Relaxed structures: BaHg

One point defect at a time was put into BaHg: Ba vacancy; Hg vacancy; Hg interstitial. The perfect cell has 32 atoms. Its lattice was held, and the atoms relaxed.

A neutral Ba vacancy in BaHg (Pm-3m), 32-atom cell, relaxed in PBEsol (VASP):
{"group": "Fm-3m", "cell": {"a": 16.335}, "sites": [["Ba", "4b", 0, 0, 0.5], ["Ba", "8c", 0.25, 0.25, 0.25], ["Ba", "24d", 0, 0.25, 0.25], ["Ba", "24e", 0, 0, 0.24], ["Hg", "32f", 0.1241, 0.1241, 0.3759], ["Hg", "32f", 0.1296, 0.1296, 0.1296]]}

A neutral Hg vacancy in BaHg (Pm-3m), 32-atom cell, relaxed in PBEsol (VASP):
{"group": "Fm-3m", "cell": {"a": 16.335}, "sites": [["Ba", "32f", 0.1248, 0.1248, 0.3752], ["Ba", "32f", 0.1261, 0.1261, 0.1261], ["Hg", "4b", 0, 0, 0.5], ["Hg", "8c", 0.25, 0.25, 0.25], ["Hg", "24d", 0, 0.25, 0.25], ["Hg", "24e", 0, 0, 0.2497]]}

A neutral Hg interstitial in BaHg (Pm-3m), 32-atom cell, relaxed in PBEsol (VASP):
{"group": "Fmm2", "cell": {"a": 16.335, "b": 16.335, "c": 16.335}, "sites": [["Ba", "8c", 0, 0.1189, 0.6246], ["Ba", "8c", 0, 0.1252, 0.3703], ["Ba", "8c", 0, 0.1259, 0.8703], ["Ba", "8c", 0, 0.1598, 0.1067], ["Ba", "16e", 0.2395, 0.1248, 0.8815], ["Ba", "16e", 0.2464, 0.1253, 0.1242], ["Hg", "4a", 0, 0, 0.2027], ["Hg", "8d", 0.108, 0, 0.0089], ["Hg", "8d", 0.1248, 0, 0.4957], ["Hg", "8d", 0.1301, 0, 0.7473], ["Hg", "8d", 0.1572, 0, 0.2675], ["Hg", "16e", 0.1296, 0.2372, 0.4937], ["Hg", "16e", 0.1299, 0.2498, 0.7511]]}
